Relaxed structures: SiGe

The crystal structure of SiGe was changed from Pmm2 to zinc blende or wurtzite. The composition was held, and the atoms and the lattice relaxed within each structure's symmetry.

SiGe (Pmm2), relaxed in PBE (GPAW):
{"group": "Pmm2", "cell": {"a": 3.975, "b": 7.94, "c": 5.599}, "sites": [["Ge", "1a", 0, 0, 0.5095], ["Ge", "1d", 0.5, 0.5, 0.7468], ["Ge", "2g", 0, 0.2518, 0.2467], ["Si", "1b", 0, 0.5, 0.4969], ["Si", "1c", 0.5, 0, 0.7593], ["Si", "2h", 0.5, 0.2478, 0.997]]}
